Relaxed structures: CrNb2CN2

In CrNb2CN2, every Nb atom was replaced by Mo, Ta or W. Each began in the structure of CrNb2CN2, and the atoms and the lattice relaxed within its symmetry.

CrNb2CN2 (Imm2), spin-polarized, relaxed in PBEsol (VASP):
{"group": "Imm2", "cell": {"a": 3.056, "b": 4.314, "c": 9.122}, "sites": [["C", "2a", 0, 0, 0.3223], ["Cr", "2b", 0, 0.5, 0.6824], ["N", "2a", 0, 0, 0.008], ["N", "2a", 0, 0, 0.6623], ["Nb", "2b", 0, 0.5, 0.3306], ["Nb", "2b", 0, 0.5, 0.9944]]}

CrW2CN2 (Imm2), held on the lattice of CrNb2CN2, spin-polarized, relaxed in PBEsol (VASP):
{"group": "Imm2", "cell": {"a": 3.056, "b": 4.314, "c": 9.123}, "sites": [["C", "2a", 0, 0, 0.3204], ["Cr", "2b", 0, 0.5, 0.6778], ["N", "2a", 0, 0, 0.0144], ["N", "2a", 0, 0, 0.6647], ["W", "2b", 0, 0.5, 0.3406], ["W", "2b", 0, 0.5, 0.9822]]}
